Relaxed structures: ScBiAl2O6

In ScBiAl2O6, every Sc atom was replaced by V or La. Each began in the structure of ScBiAl2O6, and the atoms and the lattice relaxed within its symmetry.

VBiAl2O6 (R3), held on the lattice of ScBiAl2O6, spin-polarized, relaxed in PBE (GPAW):
{"group": "R3", "cell": {"a": 5.276, "c": 13.409}, "sites": [["Al", "3a", 0, 0, 0.2785], ["Al", "3a", 0, 0, 0.7879], ["Bi", "3a", 0, 0, 0.0133], ["O", "9b", 0.0082, 0.624, 0.5442], ["O", "9b", 0.0187, 0.4422, 0.0496], ["V", "3a", 0, 0, 0.4853]]}
